Relaxed structures: YTiNO2

In YTiNO2, every Ti atom was replaced by Ge, Zr or Hf. Each began in the structure of YTiNO2, and the atoms and the lattice relaxed within its symmetry.

YTiNO2 (I212121), relaxed in HSE06 (VASP):
{"group": "I2_12_12_1", "cell": {"a": 5.436, "b": 5.473, "c": 7.639}, "sites": [["N", "4c", 0, 0.25, 0.9445], ["O", "4a", 0.1408, 0.5, 0.25], ["O", "4c", 0, 0.25, 0.5645], ["Ti", "4b", 0.25, 0.4799, 0], ["Y", "4a", 0.2268, 0, 0.75]]}

YTiNO2 (I212121), relaxed in PBEsol (VASP):
{"group": "I2_12_12_1", "cell": {"a": 5.442, "b": 5.462, "c": 7.617}, "sites": [["N", "4c", 0, 0.25, 0.9432], ["O", "4a", 0.1392, 0.5, 0.25], ["O", "4c", 0, 0.25, 0.5658], ["Ti", "4b", 0.25, 0.481, 0], ["Y", "4a", 0.2265, 0, 0.75]]}

YGeNO2 (I212121), unstable to distortion according to a learned potential, relaxed in PBEsol (VASP):
{"group": "I2_12_12_1", "cell": {"a": 5.324, "b": 5.366, "c": 7.579}, "sites": [["Ge", "4a", 0.2261, 0.5, 0.25], ["N", "4c", 0, 0.25, 0.3123], ["O", "4b", 0.25, 0.4023, 0], ["O", "4c", 0, 0.25, 0.7012], ["Y", "4b", 0.25, 0.019, 0.5]]}

YGeNO2 (I212121), unstable to distortion according to a learned potential, relaxed in r2SCAN (VASP):
{"group": "I2_12_12_1", "cell": {"a": 5.337, "b": 5.373, "c": 7.572}, "sites": [["Ge", "4a", 0.2264, 0, 0.75], ["N", "4c", 0, 0.25, 0.6896], ["O", "4b", 0.25, 0.0946, 0], ["O", "4c", 0, 0.25, 0.2959], ["Y", "4b", 0.25, 0.4825, 0.5]]}

YZrNO2 (I212121), unstable to distortion according to a learned potential, relaxed in PBEsol (VASP):
{"group": "I2_12_12_1", "cell": {"a": 5.637, "b": 5.758, "c": 8.079}, "sites": [["N", "4c", 0, 0.25, 0.4188], ["O", "4a", 0.1101, 0.5, 0.75], ["O", "4c", 0, 0.25, 0.0752], ["Y", "4a", 0.2114, 0, 0.25], ["Zr", "4b", 0.25, 0.484, 0.5]]}

YZrNO2 (I212121), unstable to distortion according to a learned potential, relaxed in r2SCAN (VASP):
{"group": "I2_12_12_1", "cell": {"a": 5.66, "b": 5.793, "c": 8.137}, "sites": [["N", "4c", 0, 0.25, 0.4199], ["O", "4a", 0.1107, 0.5, 0.75], ["O", "4c", 0, 0.25, 0.0743], ["Y", "4a", 0.2119, 0, 0.25], ["Zr", "4b", 0.25, 0.4837, 0.5]]}

YHfNO2 (I212121), unstable to distortion according to a learned potential, relaxed in HSE06 (VASP):
{"group": "I2_12_12_1", "cell": {"a": 5.618, "b": 5.741, "c": 8.003}, "sites": [["Hf", "4b", 0.25, 0.0158, 0.5], ["N", "4c", 0, 0.25, 0.5779], ["O", "4a", 0.1159, 0, 0.25], ["O", "4c", 0, 0.25, 0.9301], ["Y", "4a", 0.2135, 0.5, 0.75]]}

YHfNO2 (I212121), unstable to distortion according to a learned potential, relaxed in PBEsol (VASP):
{"group": "I2_12_12_1", "cell": {"a": 5.619, "b": 5.723, "c": 7.968}, "sites": [["Hf", "4b", 0.25, 0.0153, 0.5], ["N", "4c", 0, 0.25, 0.579], ["O", "4a", 0.1155, 0, 0.25], ["O", "4c", 0, 0.25, 0.9296], ["Y", "4a", 0.2137, 0.5, 0.75]]}

YHfNO2 (I212121), unstable to distortion according to a learned potential, relaxed in r2SCAN (VASP):
{"group": "I2_12_12_1", "cell": {"a": 5.637, "b": 5.748, "c": 8.008}, "sites": [["Hf", "4b", 0.25, 0.0156, 0.5], ["N", "4c", 0, 0.25, 0.5776], ["O", "4a", 0.1171, 0, 0.25], ["O", "4c", 0, 0.25, 0.9311], ["Y", "4a", 0.2146, 0.5, 0.75]]}

YGeNO2 (I212121), held on the lattice of YTiNO2, relaxed in HSE06 (VASP):
{"group": "I2_12_12_1", "cell": {"a": 5.436, "b": 5.473, "c": 7.638}, "sites": [["Ge", "4b", 0.25, 0.4734, 0], ["N", "4c", 0, 0.25, 0.9384], ["O", "4a", 0.1514, 0.5, 0.25], ["O", "4c", 0, 0.25, 0.5499], ["Y", "4a", 0.2276, 0, 0.75]]}

YGeNO2 (I212121), held on the lattice of YTiNO2, relaxed in PBEsol (VASP):
{"group": "I2_12_12_1", "cell": {"a": 5.442, "b": 5.462, "c": 7.616}, "sites": [["Ge", "4b", 0.25, 0.4738, 0], ["N", "4c", 0, 0.25, 0.937], ["O", "4a", 0.1495, 0.5, 0.25], ["O", "4c", 0, 0.25, 0.5513], ["Y", "4a", 0.2278, 0, 0.75]]}

YGeNO2 (I212121), held on the lattice of YTiNO2, relaxed in r2SCAN (VASP):
{"group": "I2_12_12_1", "cell": {"a": 5.465, "b": 5.493, "c": 7.671}, "sites": [["Ge", "4b", 0.25, 0.4738, 0], ["N", "4c", 0, 0.25, 0.9383], ["O", "4a", 0.1521, 0.5, 0.25], ["O", "4c", 0, 0.25, 0.5495], ["Y", "4a", 0.2285, 0, 0.75]]}
